GdMoC2 (Pnma)

The starting structure is Materials Project mp-1106263.

VASP relaxed the atoms and the lattice in PBE+U, with PBE PAW potentials (C, Mo_pv, Gd), a 520 eV cutoff, Gaussian smearing of 0.1 eV, U = 6 eV on Gd f and 5×8×3 k-points along the computed cell's own vectors. The spins are collinear and spin–orbit coupling is left out, so no moment has an orbital part. An atom's moment is the part within a sphere round it, so the atoms' moments needn't add up to the cell's. In a test, a search of spin orders like the one below ended with antiparallel spins for three in four known antiferromagnets, and with parallel ones for seven in eight ferromagnets.

Computing times, on virtual CPUs of a shared server
Method | k-points | Work | Runs | Total CPU time
PBE+U (VASP) | 5×8×3 | 1 cell of 16 atoms, relaxed | 6 | 10 h
A total includes any relaxation, mostly from another method's geometry, and further runs for band edges, spin states, other properties or references, whose cells and meshes can differ.

The PBE+U formation energy is against the pure elements, each relaxed by the same method, and has no fitted corrections. In a test on known compounds, such values lay typically 0.05 eV per atom from measured enthalpies, and over 0.18 in one case of ten. It doesn't show whether the crystal is stable against other compounds.

The crystal is orthorhombic (Pnma). Its 16-atom cell in fractional coordinates:
a, b, c = 5.74, 3.455, 10.794 Å; α, β, γ = 90°, 90°, 90°
C 0.6577 0.25 0.7484
C 0.1577 0.25 0.7516
C 0.3423 0.75 0.2516
C 0.8423 0.75 0.2484
C 0.2157 0.25 0.4803
C 0.7157 0.25 0.0197
C 0.7843 0.75 0.5197
C 0.2843 0.75 0.9803
Mo 0.906 0.25 0.6091
Mo 0.406 0.25 0.8909
Mo 0.094 0.75 0.3909
Mo 0.594 0.75 0.1091
Gd 0.5861 0.25 0.3619
Gd 0.0861 0.25 0.1381
Gd 0.4139 0.75 0.6381
Gd 0.9139 0.75 0.8619

Spin moments in μB, in the same order of atoms:
PBE+U: 0.00 0.00 0.00 0.00 0.01 −0.01 −0.01 0.01 0.01 −0.01 −0.01 0.01 6.88 −6.88 −6.88 6.88

Property | Method and value
Net spin moment of the 16-atom cell | PBE+U gives 0.00 μB
Formation energy | PBE+U gives −0.193 eV/atom
Volume | PBE+U gives 13.38 Å³ per atom

In PBE+U the state given has antiparallel spins that cancel, and no gap or one of under 0.1 eV. Its spins started with sizes of 7 μB on Gd. The crystal was first relaxed from a start with parallel spins, and two other patterns of signs were then tried at that geometry. The lower lay 3 meV per atom of Gd below the first state, so it was relaxed in its turn and is the one given. The first had parallel spins, with a net moment of 28.12 μB for this cell. So small a difference leaves the true order open. The relaxation kept the symmetry of the atoms and their starting spins. Any distortions of under 0.02 Å were then averaged out.